Trigonal Pr2Co14Al3 from first principles

The starting structure is Materials Project mp-1106291.

VASP relaxed the atoms and the lattice in PBE, with PBE PAW potentials (Al, Co, Pr_3), a 520 eV cutoff, Gaussian smearing of 0.1 eV and 4×4×4 k-points along the computed cell's own vectors. The spins are collinear and spin–orbit coupling is left out, so no moment has an orbital part. An atom's moment is the part within a sphere round it, so the atoms' moments needn't add up to the cell's. In a test, such moments on V to Ni lay typically 0.2 to 0.4 μB from measured ordered moments. In a test, a search of spin orders like the one below ended with antiparallel spins for three in four known antiferromagnets, and with parallel ones for seven in eight ferromagnets.

Computing times, on virtual CPUs of a shared Intel Xeon server
Method | k-points | Work | Runs | Total CPU time
PBE (VASP) | 4×4×4 | 1 cell of 19 atoms, relaxed | 4 | 2.1 h
A total includes any relaxation, mostly from another method's geometry, and further runs for band edges, spin states, other properties or references, whose cells and meshes can differ.

The 4f electrons of Pr are frozen in the core, as in Pr³⁺, so no computed moment includes theirs. By Hund's rules the free ion has 3.2 μB, from spin and orbit together, and a crystal's field can lower that. The PBE formation energy is against the pure elements, each relaxed by the same method, and has no fitted corrections. In a test on known compounds, such values lay typically 0.05 eV per atom from measured enthalpies, and over 0.18 in one case of ten. It doesn't show whether the crystal is stable against other compounds.

The crystal is trigonal (R-3m). Its 19-atom cell in extended XYZ format, in Å:
19
Lattice="4.2194 2.4361 4.1342 -4.2194 2.4361 4.1342 0 -4.8722 4.1342" pbc="T T T"
Al -2.11 1.218 2.067
Al 0 -2.436 2.067
Al 2.11 1.218 2.067
Co 1.206 -2.784 4.134
Co 1.808 2.436 4.134
Co -3.014 0.348 4.134
Co -1.808 2.436 4.134
Co -1.206 -2.784 4.134
Co 3.014 0.348 4.134
Co -2.087 1.205 6.315
Co 0 -2.409 6.315
Co 2.087 1.205 6.315
Co 2.087 -1.205 6.087
Co 0 2.409 6.087
Co -2.087 -1.205 6.087
Co 0 0 11.261
Co 0 0 1.141
Pr 0 0 8.144
Pr 0 0 4.259

Spin moments in μB, without the 4f electrons of Pr, in the same order of atoms:
PBE: −0.05 −0.05 −0.05 1.23 1.23 1.23 1.23 1.23 1.23 1.25 1.25 1.25 1.25 1.25 1.25 1.44 1.44 −0.19 −0.19

Net spin moment of the 19-atom cell, without the 4f electrons of Pr: PBE gives 16.25 μB
Formation energy: PBE gives −0.138 eV/atom
Volume: PBE gives 13.42 Å³ per atom

In PBE the state given has parallel spins, and no gap or one of under 0.1 eV. Its spins started with sizes of 2.5 μB on Co. The crystal was first relaxed from a start with parallel spins, and two other patterns of signs were then tried at that geometry. The first state is the one given. The nearest other had antiparallel spins that cancel, and lay 130 meV per atom of Co above it. An order that wasn't tried may lie lower. The relaxation kept the symmetry of the atoms and their starting spins. Any distortions of under 0.02 Å were then averaged out.